Crystal record: Mg3Mn20P6 (Fm-3m)

The starting structure is that of Mg3Ni20P6 (Fm-3m), with Ni replaced by Mn.

VASP relaxed the atoms and the lattice in PBE, with PBE PAW potentials (Mg, P, Mn_pv), a 520 eV cutoff, Gaussian smearing of 0.1 eV and 4×4×4 k-points along the computed cell's own vectors. The spins are collinear and spin–orbit coupling is left out, so no moment has an orbital part. An atom's moment is the part within a sphere round it, so the atoms' moments needn't add up to the cell's. In a test, such moments on V to Ni lay typically 0.2 to 0.4 μB from measured ordered moments.

Computing times, on virtual CPUs of a shared server
Method | k-points | Work | Runs | Total CPU time
PBE (VASP) | 4×4×4 | 1 cell of 29 atoms, relaxed | 4 | 2.5 h
A total includes any relaxation, mostly from another method's geometry, and further runs for band edges, spin states, other properties or references, whose cells and meshes can differ.

The PBE formation energy is against the pure elements, each relaxed by the same method, and has no fitted corrections. In a test on known compounds, such values lay typically 0.05 eV per atom from measured enthalpies, and over 0.18 in one case of ten. It doesn't show whether the crystal is stable against other compounds.

The crystal is cubic, Fm-3m (No. 225), with a = 11.239 Å. These and the sites are of the conventional cell, and the computed one has 29 atoms.

Element | Site | Position | Spin moment in PBE (μB)
Mg | 4a | 0, 0, 0 | −0.02
Mg | 8c | 1/4, 1/4, 1/4 | 0.00
P | 24e | 0, 0, 0.2665 | −0.07
Mn | 32f | 0.1174, 0.1174, 0.3826 | 1.89
Mn | 48h | 0, 0.1800, 0.1800 | 0.84

Property | Method and value
Net spin moment of the 29-atom cell | PBE gives 25.27 μB
Formation energy | PBE gives −0.208 eV/atom
Volume | PBE gives 12.24 Å³ per atom

In PBE the state given has parallel spins, and no gap or one of under 0.1 eV. Its spins started with sizes of 4 μB on Mn. The crystal was relaxed from a start with parallel spins. No other order was tried, so the true one is left open. The relaxation kept the symmetry of the atoms and their starting spins. Any distortions of under 0.02 Å were then averaged out.